Trigonal Ta2VC3 from first principles

The starting structure is that of TaC (Fm-3m), with 1/3 of the Ta replaced by V in one ordered arrangement.

We optimised the atoms and lattice with plane-wave PBE in VASP, keeping the symmetry. For comparison we relaxed it with the machine-learned potential PET-OMat-S.

Computing times, on virtual CPUs of a shared server
Method | k-points | One run
PBE (VASP) | 13×13×5 | not given
r2SCAN (GPAW) | 13×13×5 | 4.6 min on 2 CPUs
PET-OMat-S | n/a | under 1 s on 1 CPU
One run is the wall time to compute the 6-atom cell from scratch, at fixed geometry with those k-points, plus any analysis of its bands, orbitals and charges, which differs between methods.

The density of states is a broadened average over interpolated bands, and can be 20% or more from the value at the Fermi level itself. The formation energy's elemental references include diamond-cubic C.

The crystal is trigonal (P-3m1). Its primitive cell in POSCAR format:
Ta2VC3
1.0
3.1145 0 0
-1.5573 2.6972 0
0 0 7.5279
C V Ta
3 1 2
Direct
0.6667 0.3333 0.6548
0.3333 0.6667 0.3452
0 0 0
0 0 0.5
0.3333 0.6667 0.8233
0.6667 0.3333 0.1767

At 0 K, PET-OMat-S finds no imaginary vibration in a supercell of 24 atoms.

Formation energy (eV/atom): PBE gives −0.568, PET-OMat-S gives −0.565
Volume per atom (Å³): PBE gives 10.54, PET-OMat-S gives 10.53
Bulk modulus (GPa): PET-OMat-S gives 298
Density of states at E_F (states/eV per atom): PBE gives 0.39

It has no band gap in PBE, and the states at the Fermi level are mainly V d and Ta d. With 17×17×6 k-points in place of 13×13×5, PBE gives a density of states at E_F of 0.43 states/eV per atom.